Relaxed structures: TiCrC2

In TiCrC2, one Cr atom in 7 was replaced by Fe or W. All runs used one cell of 28 atoms, in which the atoms and the lattice relaxed.

W substituting for Cr in TiCrC2 (R-3m), 1 in 7, relaxed in PBEsol (VASP):
{"group": "R-3", "cell": {"a": 7.802, "c": 14.552}, "sites": [["C", "6c", 0, 0, 0.2532], ["C", "18f", 0.0467, 0.8096, 0.4126], ["C", "18f", 0.0496, 0.8052, 0.9196], ["Cr", "18f", 0.0391, 0.813, 0.6661], ["Ti", "3b", 0, 0, 0.5], ["Ti", "18f", 0.0484, 0.8089, 0.1673], ["W", "3a", 0, 0, 0]]}
